Relaxed structures: Cd2Hg3Zn2Te7

In Cd2Hg3Zn2Te7, one Hg atom in 6 (site 3 of 3) was replaced by Al or In. All runs used one cell of 28 atoms, in which the atoms and the lattice relaxed.

Cd2Hg3Zn2Te7 (P1), relaxed in vdW-DF3-opt2 (Quantum ESPRESSO):
28
Lattice="-0.0007 -9.0775 0.0002 -9.9763 -2.2701 0.0136 -5.7614 2.2692 -10.3286" pbc="T T T"
Cd -5.799 -6.811 -10.31
Cd -5.799 -2.272 -10.31
Te -10.428 -4.537 -9.327
Te -10.428 0.002 -9.327
Hg -12.086 -6.803 -8.835
Hg -12.085 -2.264 -8.835
Te -6.684 -6.809 -7.615
Te -6.684 -2.27 -7.615
Cd -8.36 -4.539 -7.394
Cd -8.36 0 -7.394
Te -13.251 -6.812 -6.239
Te -13.25 -2.273 -6.239
Zn -4.666 -6.811 -5.882
Zn -4.666 -2.272 -5.882
Te -9.488 -9.079 -4.798
Te -9.488 -4.54 -4.798
Hg -11.136 -6.807 -4.319
Hg -11.136 -2.269 -4.319
Te -5.568 -6.806 -3.375
Te -5.568 -2.267 -3.375
Hg -7.257 -9.072 -3.051
Hg -7.257 -4.534 -3.051
Te -2.283 -4.542 -1.726
Te -2.282 -0.003 -1.726
Zn -3.704 -6.811 -1.478
Zn -3.703 -2.272 -1.478
Te -8.408 -9.081 -0.44
Te -8.407 -4.542 -0.44

Cd2Hg3Zn2Te7 (P1), relaxed in HSE06 (our DFT code):
28
Lattice="0.0013 -9.0963 -0.0009 -9.9503 -2.2727 0.0021 -5.7587 2.2739 -10.331" pbc="T T T"
Cd -5.792 -6.823 -10.329
Cd -5.792 -2.275 -10.328
Te -10.42 -4.547 -9.321
Te -10.421 0.001 -9.32
Hg -12.05 -6.822 -8.849
Hg -12.051 -2.274 -8.849
Te -6.687 -6.821 -7.638
Te -6.688 -2.273 -7.637
Cd -8.349 -4.547 -7.382
Cd -8.349 0.001 -7.382
Te -13.204 -6.821 -6.259
Te -13.205 -2.273 -6.259
Zn -4.665 -6.823 -5.893
Zn -4.666 -2.275 -5.893
Te -9.465 -9.096 -4.783
Te -9.465 -4.548 -4.782
Hg -11.095 -6.823 -4.355
Hg -11.096 -2.275 -4.354
Te -5.59 -6.821 -3.379
Te -5.591 -2.273 -3.378
Hg -7.245 -9.095 -3.031
Hg -7.246 -4.547 -3.03
Te -2.267 -4.547 -1.758
Te -2.268 0.001 -1.758
Zn -3.698 -6.822 -1.486
Zn -3.699 -2.274 -1.485
Te -8.375 -9.095 -0.432
Te -8.376 -4.547 -0.432

Al substituting for Hg (site 3 of 3) in Cd2Hg3Zn2Te7 (P1), 1 in 6, relaxed in r2SCAN (our DFT code):
28
Lattice="0.0399 -9.1068 -0.0077 -9.9109 -2.2331 0.0027 -5.7488 2.2931 -10.2906" pbc="T T T"
Cd -5.707 -6.834 -10.236
Cd -15.615 -4.479 -10.249
Te -10.479 -4.387 -9.265
Te -10.506 -0.07 -9.281
Al -12.013 -2.235 -8.856
Hg -12.074 -6.79 -8.819
Te -6.728 -6.801 -7.597
Te -6.676 -2.251 -7.601
Cd -8.37 -4.499 -7.295
Cd -8.381 -0.016 -7.331
Te -13.12 -2.196 -6.419
Te -13.176 -6.766 -6.225
Zn -4.641 -6.812 -5.949
Zn -4.621 -2.251 -5.927
Te -9.434 -9.084 -4.754
Te -9.419 -4.484 -4.688
Hg -11.016 -6.79 -4.345
Hg -11.122 -2.254 -4.252
Te -5.407 -6.861 -3.402
Te -5.481 -2.226 -3.412
Hg -7.142 -9.088 -3.108
Hg -7.056 -4.584 -3.137
Te -2.201 -4.514 -1.71
Te -2.303 0.008 -1.614
Zn -3.676 -2.299 -1.477
Zn -3.612 -6.772 -1.446
Te -8.338 -9.067 -0.503
Te -8.179 -4.498 -0.385

Al substituting for Hg (site 3 of 3) in Cd2Hg3Zn2Te7 (P1), 1 in 6, relaxed in PBEsol (our DFT code):
28
Lattice="0.0429 -9.025 -0.0115 -9.8089 -2.2094 0.0135 -5.6787 2.2704 -10.1954" pbc="T T T"
Cd -5.646 -6.772 -10.154
Cd -5.639 -2.232 -10.157
Te -10.345 -4.371 -9.184
Te -10.378 -0.048 -9.197
Al -11.868 -2.219 -8.754
Hg -11.929 -6.729 -8.726
Te -6.647 -6.743 -7.54
Te -6.6 -2.231 -7.533
Cd -8.286 -0.016 -7.267
Cd -8.266 -4.465 -7.234
Te -12.976 -2.174 -6.317
Te -13.028 -6.704 -6.158
Zn -4.587 -6.753 -5.892
Zn -4.564 -2.233 -5.869
Te -9.32 -8.991 -4.713
Te -9.31 -4.45 -4.65
Hg -10.902 -6.727 -4.288
Hg -10.97 -2.228 -4.226
Te -5.371 -6.785 -3.372
Te -5.436 -2.208 -3.379
Hg -7.064 -9.004 -3.052
Hg -7.001 -4.529 -3.053
Te -2.178 -4.476 -1.697
Te -2.267 0.007 -1.637
Zn -3.635 -2.275 -1.468
Zn -3.575 -6.72 -1.444
Te -8.249 -8.982 -0.485
Te -8.112 -4.454 -0.371

Al substituting for Hg (site 3 of 3) in Cd2Hg3Zn2Te7 (P1), 1 in 6, relaxed in vdW-DF3-opt2 (Quantum ESPRESSO):
28
Lattice="0.0463 -9.1099 -0.0109 -9.9141 -2.227 0.0142 -5.7404 2.2944 -10.2913" pbc="T T T"
Cd -5.686 -2.239 -10.241
Cd -5.738 2.267 -10.22
Te -10.47 -4.394 -9.267
Te -10.501 -0.055 -9.285
Hg -12.075 -6.789 -8.815
Al -12.002 -2.233 -8.843
Te -6.726 -6.801 -7.598
Te -6.67 -2.251 -7.597
Cd -8.369 -4.499 -7.301
Cd -8.381 -0.018 -7.343
Te -13.114 -2.185 -6.396
Te -13.172 -6.76 -6.213
Zn -4.631 -6.816 -5.957
Zn -4.604 -2.245 -5.932
Te -9.429 -9.084 -4.765
Te -9.412 -4.472 -4.688
Hg -11.009 -6.784 -4.326
Hg -11.126 -2.246 -4.228
Te -5.392 -6.863 -3.405
Te -5.473 -2.228 -3.417
Hg -7.134 -9.092 -3.108
Hg -7.049 -4.588 -3.118
Te -2.191 -4.511 -1.7
Te -2.304 0.009 -1.605
Zn -3.676 -2.302 -1.475
Zn -3.602 -6.769 -1.44
Te -8.348 -9.064 -0.508
Te -8.181 -4.49 -0.384

Al substituting for Hg (site 3 of 3) in Cd2Hg3Zn2Te7 (P1), 1 in 6, relaxed in HSE06 (our DFT code):
28
Lattice="0.0153 -9.1244 -0.0056 -9.9279 -2.2643 -0.0076 -5.7601 2.2844 -10.3292" pbc="T T T"
Cd -5.763 -6.85 -10.298
Cd -5.734 -2.271 -10.297
Te -10.511 -4.427 -9.294
Te -10.527 -0.102 -9.31
Al -12.03 -2.267 -8.887
Hg -12.099 -6.83 -8.849
Te -6.763 -6.838 -7.65
Te -6.696 -2.272 -7.642
Cd -8.395 -0.034 -7.368
Cd -8.386 -4.522 -7.329
Te -13.125 -2.249 -6.439
Te -13.2 -6.826 -6.25
Zn -4.68 -6.835 -5.967
Zn -4.644 -2.278 -5.947
Te -9.459 -9.112 -4.781
Te -9.438 -4.544 -4.714
Hg -11.066 -6.833 -4.364
Hg -11.082 -2.272 -4.32
Te -5.49 -6.877 -3.411
Te -5.525 -2.237 -3.421
Hg -7.202 -9.115 -3.081
Hg -7.103 -4.572 -3.108
Te -2.212 -4.536 -1.727
Te -2.291 -0.007 -1.687
Zn -3.649 -6.798 -1.47
Zn -3.693 -2.313 -1.49
Te -8.365 -9.116 -0.486
Te -8.203 -4.536 -0.366

In substituting for Hg (site 3 of 3) in Cd2Hg3Zn2Te7 (P1), 1 in 6, relaxed in r2SCAN (our DFT code):
28
Lattice="0.0349 -9.1228 -0.0132 -9.9681 -2.2425 0.0503 -5.729 2.2879 -10.33" pbc="T T T"
Cd -5.726 -6.822 -10.306
Cd -5.743 -2.272 -10.306
Te -10.364 -4.585 -9.348
Te -10.403 0.069 -9.334
Hg -12.102 -6.821 -8.787
In -11.998 -2.274 -8.802
Te -6.644 -6.827 -7.627
Te -6.666 -2.262 -7.624
Cd -8.31 -4.556 -7.359
Cd -8.335 0.011 -7.355
Te -13.22 -6.778 -6.193
Te -13.231 -2.213 -6.178
Zn -4.638 -6.812 -5.89
Zn -4.656 -2.267 -5.882
Te -9.445 -9.08 -4.786
Te -9.447 -4.529 -4.775
Hg -11.071 -6.806 -4.292
Hg -11.065 -2.263 -4.241
Te -5.521 -6.845 -3.385
Te -5.559 -2.26 -3.379
Hg -7.205 -9.119 -3.053
Hg -7.184 -4.58 -3.063
Te -2.252 -4.54 -1.74
Te -2.273 0.012 -1.717
Zn -3.643 -6.829 -1.507
Zn -3.68 -2.272 -1.501
Te -8.389 -9.072 -0.444
Te -8.376 -4.509 -0.42

In substituting for Hg (site 3 of 3) in Cd2Hg3Zn2Te7 (P1), 1 in 6, relaxed in PBEsol (our DFT code):
28
Lattice="0.0357 -9.0408 -0.0126 -9.8635 -2.2211 0.0444 -5.6752 2.2685 -10.242" pbc="T T T"
Cd -5.677 -6.761 -10.219
Cd -5.692 -2.252 -10.218
Te -10.253 -4.55 -9.269
Te -10.292 0.081 -9.256
Hg -11.974 -6.756 -8.721
In -11.874 -2.25 -8.73
Te -6.58 -6.766 -7.565
Te -6.603 -2.241 -7.563
Cd -8.226 -4.514 -7.297
Cd -8.252 0.01 -7.293
Te -13.078 -6.717 -6.147
Te -13.096 -2.193 -6.122
Zn -4.592 -6.749 -5.84
Zn -4.61 -2.251 -5.834
Te -9.347 -8.997 -4.747
Te -9.346 -4.486 -4.735
Hg -10.955 -6.743 -4.266
Hg -10.951 -2.241 -4.223
Te -5.474 -6.779 -3.357
Te -5.508 -2.235 -3.351
Hg -7.135 -9.033 -3.018
Hg -7.114 -4.529 -3.024
Te -2.225 -4.5 -1.73
Te -2.245 0.012 -1.711
Zn -3.604 -6.768 -1.499
Zn -3.639 -2.253 -1.492
Te -8.301 -8.991 -0.44
Te -8.296 -4.468 -0.424

In substituting for Hg (site 3 of 3) in Cd2Hg3Zn2Te7 (P1), 1 in 6, relaxed in vdW-DF3-opt2 (Quantum ESPRESSO):
28
Lattice="0.0398 -9.1247 -0.0143 -9.9733 -2.2376 0.0573 -5.7264 2.2902 -10.336" pbc="T T T"
Cd -5.715 -6.825 -10.3
Cd -5.73 -2.263 -10.3
Te -10.364 -4.586 -9.356
Te -10.406 0.078 -9.342
Hg -12.113 -6.819 -8.787
In -11.995 -2.271 -8.8
Te -6.645 -6.827 -7.627
Te -6.665 -2.26 -7.625
Cd -8.313 -4.553 -7.371
Cd -8.34 0.009 -7.368
Te -13.221 -6.771 -6.182
Te -13.231 -2.204 -6.175
Zn -4.629 -6.811 -5.898
Zn -4.647 -2.262 -5.889
Te -9.449 -9.078 -4.8
Te -9.445 -4.522 -4.782
Hg -11.069 -6.8 -4.272
Hg -11.074 -2.26 -4.223
Te -5.508 -6.851 -3.39
Te -5.55 -2.258 -3.385
Hg -7.207 -9.123 -3.062
Hg -7.178 -4.583 -3.064
Te -2.246 -4.536 -1.724
Te -2.274 0.014 -1.699
Zn -3.636 -6.825 -1.506
Zn -3.679 -2.274 -1.5
Te -8.399 -9.067 -0.451
Te -8.376 -4.5 -0.423

In substituting for Hg (site 3 of 3) in Cd2Hg3Zn2Te7 (P1), 1 in 6, relaxed in HSE06 (our DFT code):
28
Lattice="0.015 -9.1502 -0.0069 -9.9855 -2.271 0.0188 -5.7656 2.2893 -10.368" pbc="T T T"
Cd -5.789 -6.849 -10.353
Cd -5.794 -2.294 -10.349
Te -10.435 -4.605 -9.363
Te -10.448 0.051 -9.364
Hg -12.158 -6.857 -8.851
In -12.049 -2.281 -8.869
Te -6.705 -6.858 -7.668
Te -6.714 -2.282 -7.666
Cd -8.361 -4.573 -7.377
Cd -8.368 0.001 -7.383
Te -13.255 -6.836 -6.25
Te -13.254 -2.263 -6.249
Zn -4.684 -6.841 -5.919
Zn -4.693 -2.296 -5.914
Te -9.484 -9.127 -4.801
Te -9.483 -4.569 -4.782
Hg -11.114 -6.852 -4.356
Hg -11.085 -2.279 -4.319
Te -5.575 -6.87 -3.393
Te -5.594 -2.267 -3.393
Hg -7.251 -9.145 -3.058
Hg -7.213 -4.579 -3.081
Te -2.254 -4.563 -1.76
Te -2.269 0.002 -1.751
Zn -3.67 -6.852 -1.514
Zn -3.689 -2.289 -1.517
Te -8.413 -9.129 -0.45
Te -8.392 -4.554 -0.43
